Crystal record: ZrAu4Ag (C2/m)

ZrAu4Ag was modelled from HfAu4Ag (C2/m) by replacing Hf by Zr.

Our DFT code relaxed the cell in PBEsol, with our DFT code's soft PAW datasets, plane waves to 420 eV, Gaussian smearing of 0.1 eV.

Computing times, on virtual CPUs of a shared AMD EPYC server
Method | k-points | One run
PBEsol (our DFT code) | 8×8×7 | 48 s on 1 CPU
HSE06 (our DFT code) | 7×7×6 | 80 s on 4 CPUs
One run is the wall time to compute the 6-atom cell from scratch, at fixed geometry with those k-points, plus any analysis of its bands, orbitals and charges, which differs between methods.

The plasma energy is the unscreened one, from the bands' slopes on the Fermi surface, which was sampled on a fine grid of its own, and not on the k-mesh. It is not the plasmon's energy, which is shifted by transitions between bands. Among metals that have been measured, Drude fits to optical data mostly come within 10% of such values for simple and noble metals. They are up to about 40% lower for transition metals and their compounds, and lower still for strongly correlated ones. The mean over directions is a root mean square. Spin-orbit coupling can matter with Au: in tests on metals with 5d elements, it lowered the plasma energy by 5% typically and 17% at most. The product ρλ of resistivity and mean free path follows from the Fermi surface alone, which was sampled on a fine grid of its own, and not on the k-mesh. It assumes one mean free path λ for all electrons, and gives neither ρ nor λ by itself. The smaller it is, the less resistivity a thin film's or wire's surfaces add. As a guide to real films it is rough: among metals that have been measured, fits to resistivity against thickness match it for some, and are larger for most, at times tenfold. The mean over directions is a harmonic one. Spin-orbit coupling can matter with Au: in tests on W and Pt, it raised ρλ by 10 to 25%.

data_ZrAu4Ag
_symmetry_space_group_name_H-M 'C2/m'
_symmetry_Int_Tables_number 12
_cell_length_a 4.969
_cell_length_b 8.653
_cell_length_c 4.997
_cell_angle_alpha 90
_cell_angle_beta 100.68
_cell_angle_gamma 90
loop_
_atom_site_label
_atom_site_fract_x
_atom_site_fract_y
_atom_site_fract_z
Ag1 0 0.5 0.5
Zr1 0 0 0
Au1 0 0.3332 0
Au2 0 0.1652 0.5

Formation energy (eV/atom): PBEsol gives −0.337
Volume per atom (Å³): PBEsol gives 17.59
Drude plasma energy (mean over directions), in eV: PBEsol gives 4.51
Resistivity times mean free path, ρλ (mean over directions), in 10⁻¹⁶ Ω m²: PBEsol gives 14.8

It has no band gap in PBEsol. It has none in HSE06 either. VdW-DF2 in the program VASP has no result, as it relaxes the crystal to another structure. r2SCAN in our DFT code has no result, as it relaxes the crystal to another structure.

At 0 K, PBEsol finds an imaginary vibration in a supercell of 108 atoms, which may only come from too few k-points.